Relaxed structures: In2Ga3AsSb4

In In2Ga3AsSb4, every Ga atom was replaced by B or Al. Each began in the structure of In2Ga3AsSb4, and the atoms and the lattice relaxed within its symmetry.

In2Ga3AsSb4 (R3m), relaxed in PBEsol:
{"group": "R3m", "cell": {"a": 4.377, "c": 53.642}, "sites": [["As", "3a", 0, 0, 0.3513], ["Ga", "3a", 0, 0, 0.2016], ["Ga", "3a", 0, 0, 0.3971], ["Ga", "3a", 0, 0, 0.6002], ["In", "3a", 0, 0, 0.0022], ["In", "3a", 0, 0, 0.7987], ["Sb", "3a", 0, 0, 0.1524], ["Sb", "3a", 0, 0, 0.5508], ["Sb", "3a", 0, 0, 0.7463], ["Sb", "3a", 0, 0, 0.9495]]}

In2Ga3AsSb4 (R3m), relaxed in r2SCAN+D3(BJ):
{"group": "R3m", "cell": {"a": 4.37, "c": 53.617}, "sites": [["As", "3a", 0, 0, 0.3513], ["Ga", "3a", 0, 0, 0.2016], ["Ga", "3a", 0, 0, 0.397], ["Ga", "3a", 0, 0, 0.6001], ["In", "3a", 0, 0, 0.0022], ["In", "3a", 0, 0, 0.7987], ["Sb", "3a", 0, 0, 0.1524], ["Sb", "3a", 0, 0, 0.5508], ["Sb", "3a", 0, 0, 0.7463], ["Sb", "3a", 0, 0, 0.9495]]}

In2B3AsSb4 (R3m), relaxed in PBEsol:
{"group": "R3m", "cell": {"a": 3.923, "c": 50.831}, "sites": [["As", "3a", 0, 0, 0.3554], ["B", "3a", 0, 0, 0.2052], ["B", "3a", 0, 0, 0.396], ["B", "3a", 0, 0, 0.5968], ["In", "3a", 0, 0, 0.798], ["In", "3a", 0, 0, 0.9992], ["Sb", "3a", 0, 0, 0.1606], ["Sb", "3a", 0, 0, 0.552], ["Sb", "3a", 0, 0, 0.7431], ["Sb", "3a", 0, 0, 0.9438]]}

In2Al3AsSb4 (R3m), relaxed in r2SCAN:
{"group": "R3m", "cell": {"a": 4.411, "c": 53.967}, "sites": [["Al", "3a", 0, 0, 0.2013], ["Al", "3a", 0, 0, 0.397], ["Al", "3a", 0, 0, 0.6004], ["As", "3a", 0, 0, 0.3514], ["In", "3a", 0, 0, 0.0024], ["In", "3a", 0, 0, 0.7986], ["Sb", "3a", 0, 0, 0.152], ["Sb", "3a", 0, 0, 0.5508], ["Sb", "3a", 0, 0, 0.7463], ["Sb", "3a", 0, 0, 0.9497]]}

In2Al3AsSb4 (R3m), relaxed in PBEsol:
{"group": "R3m", "cell": {"a": 4.395, "c": 53.741}, "sites": [["Al", "3a", 0, 0, 0.2013], ["Al", "3a", 0, 0, 0.397], ["Al", "3a", 0, 0, 0.6005], ["As", "3a", 0, 0, 0.3513], ["In", "3a", 0, 0, 0.0024], ["In", "3a", 0, 0, 0.7986], ["Sb", "3a", 0, 0, 0.152], ["Sb", "3a", 0, 0, 0.5508], ["Sb", "3a", 0, 0, 0.7463], ["Sb", "3a", 0, 0, 0.9498]]}

In2Al3AsSb4 (R3m), relaxed in r2SCAN+D3(BJ):
{"group": "R3m", "cell": {"a": 4.389, "c": 53.704}, "sites": [["Al", "3a", 0, 0, 0.2014], ["Al", "3a", 0, 0, 0.397], ["Al", "3a", 0, 0, 0.6004], ["As", "3a", 0, 0, 0.3514], ["In", "3a", 0, 0, 0.0023], ["In", "3a", 0, 0, 0.7986], ["Sb", "3a", 0, 0, 0.1521], ["Sb", "3a", 0, 0, 0.5508], ["Sb", "3a", 0, 0, 0.7463], ["Sb", "3a", 0, 0, 0.9498]]}

In2Al3AsSb4 (R3m), held on the lattice of In2Ga3AsSb4, relaxed in r2SCAN:
{"group": "R3m", "cell": {"a": 4.393, "c": 53.893}, "sites": [["Al", "3a", 0, 0, 0.2013], ["Al", "3a", 0, 0, 0.397], ["Al", "3a", 0, 0, 0.6004], ["As", "3a", 0, 0, 0.3514], ["In", "3a", 0, 0, 0.0023], ["In", "3a", 0, 0, 0.7986], ["Sb", "3a", 0, 0, 0.1521], ["Sb", "3a", 0, 0, 0.5508], ["Sb", "3a", 0, 0, 0.7463], ["Sb", "3a", 0, 0, 0.9498]]}

In2Al3AsSb4 (R3m), held on the lattice of In2Ga3AsSb4, relaxed in PBEsol:
{"group": "R3m", "cell": {"a": 4.377, "c": 53.642}, "sites": [["Al", "3a", 0, 0, 0.3995], ["Al", "3a", 0, 0, 0.603], ["Al", "3a", 0, 0, 0.7986], ["As", "3a", 0, 0, 0.6487], ["In", "3a", 0, 0, 0.2015], ["In", "3a", 0, 0, 0.9976], ["Sb", "3a", 0, 0, 0.0501], ["Sb", "3a", 0, 0, 0.2537], ["Sb", "3a", 0, 0, 0.4492], ["Sb", "3a", 0, 0, 0.848]]}
